Relaxed structures: LiBS2

In LiBS2, every Li atom was replaced by Na, K, Cu or Ag. Each began in the structure of LiBS2, and the atoms and the lattice relaxed within its symmetry.

LiBS2 (R3m), unstable to distortion according to a learned potential, relaxed in PBE (Quantum ESPRESSO):
{"group": "R3m", "cell": {"a": 3.373, "c": 18.648}, "sites": [["B", "3a", 0, 0, 0.2384], ["Li", "3a", 0, 0, 0.7511], ["S", "3a", 0, 0, 0.1438], ["S", "3a", 0, 0, 0.6168]]}
